Relaxed structures: Ta2W3N5

Biaxial strain was applied to Ta2W3N5 in the (0001) plane. Positive strain is tensile. The atoms and the rest of the lattice relaxed, so that the only stress is the imposed one.

Ta2W3N5 (P-6m2), +0.8% biaxial strain in the (0001) plane, relaxed in PBE (VASP):
{"group": "P-6m2", "cell": {"a": 2.932, "c": 14.406}, "sites": [["N", "1e", "2/3", "1/3", 0], ["N", "2i", "2/3", "1/3", 0.2013], ["N", "2i", "2/3", "1/3", 0.3975], ["Ta", "2g", 0, 0, 0.101], ["W", "1b", 0, 0, 0.5], ["W", "2g", 0, 0, 0.3014]]}

Ta2W3N5 (P-6m2), +1.6% biaxial strain in the (0001) plane, relaxed in PBE (VASP):
{"group": "P-6m2", "cell": {"a": 2.955, "c": 14.336}, "sites": [["N", "1e", "2/3", "1/3", 0], ["N", "2i", "2/3", "1/3", 0.2015], ["N", "2i", "2/3", "1/3", 0.3981], ["Ta", "2g", 0, 0, 0.1012], ["W", "1b", 0, 0, 0.5], ["W", "2g", 0, 0, 0.3018]]}

Ta2W3N5 (P-6m2), +2.4% biaxial strain in the (0001) plane, relaxed in PBE (VASP):
{"group": "P-6m2", "cell": {"a": 2.978, "c": 14.265}, "sites": [["N", "1e", "2/3", "1/3", 0], ["N", "2i", "2/3", "1/3", 0.2018], ["N", "2i", "2/3", "1/3", 0.3986], ["Ta", "2g", 0, 0, 0.1014], ["W", "1b", 0, 0, 0.5], ["W", "2g", 0, 0, 0.3023]]}

Ta2W3N5 (P-6m2), +2.4% biaxial strain in the (0001) plane, other dimensions held, relaxed in PBE (VASP):
{"group": "P-6m2", "cell": {"a": 2.978, "c": 14.476}, "sites": [["N", "1e", "2/3", "1/3", 0], ["N", "2i", "2/3", "1/3", 0.2013], ["N", "2i", "2/3", "1/3", 0.3975], ["Ta", "2g", 0, 0, 0.1012], ["W", "1b", 0, 0, 0.5], ["W", "2g", 0, 0, 0.3018]]}
